Relaxed structures: PbAl2S4

Biaxial strain was applied to PbAl2S4 in the (001) plane. Positive strain is tensile. Indices refer to the conventional cell of the ordered crystal (Cccm). The atoms and the rest of the lattice relaxed, so that the only stress is the imposed one.

PbAl2S4 (Cccm), -2% biaxial strain in the (001) plane, relaxed in PBEsol (VASP):
{"group": "Cccm", "cell": {"a": 5.798, "b": 10.083, "c": 10.509}, "sites": [["Al", "8l", 0.0018, 0.2383, 0], ["Pb", "4b", 0, 0.5, 0.25], ["S", "8k", 0.25, 0.25, 0.1657], ["S", "8l", 0.2332, 0.4199, 0.5]]}

PbAl2S4 (Cccm), -1% biaxial strain in the (001) plane, relaxed in PBEsol (VASP):
{"group": "Cccm", "cell": {"a": 5.857, "b": 10.186, "c": 10.426}, "sites": [["Al", "8l", 0.0016, 0.2382, 0.5], ["Pb", "4b", 0, 0.5, 0.25], ["S", "8k", 0.25, 0.25, 0.3338], ["S", "8l", 0.2327, 0.4179, 0]]}

PbAl2S4 (Cccm), +1% biaxial strain in the (001) plane, relaxed in PBEsol (VASP):
{"group": "Cccm", "cell": {"a": 5.976, "b": 10.392, "c": 10.273}, "sites": [["Al", "8l", 0.0011, 0.2382, 0], ["Pb", "4b", 0, 0.5, 0.25], ["S", "8k", 0.25, 0.25, 0.1669], ["S", "8l", 0.2318, 0.4141, 0.5]]}

PbAl2S4 (Cccm), +2% biaxial strain in the (001) plane, relaxed in PBEsol (VASP):
{"group": "Cccm", "cell": {"a": 6.035, "b": 10.495, "c": 10.201}, "sites": [["Al", "8l", 0.001, 0.2382, 0], ["Pb", "4b", 0, 0.5, 0.25], ["S", "8k", 0.25, 0.25, 0.1672], ["S", "8l", 0.2313, 0.4122, 0.5]]}

PbAl2S4 (Cccm), +2% biaxial strain in the (001) plane, other dimensions held, relaxed in PBEsol (VASP):
{"group": "Cccm", "cell": {"a": 6.035, "b": 10.495, "c": 10.348}, "sites": [["Al", "8l", 0.0011, 0.2381, 0], ["Pb", "4b", 0, 0.5, 0.25], ["S", "8k", 0.25, 0.25, 0.1653], ["S", "8l", 0.2306, 0.4122, 0.5]]}
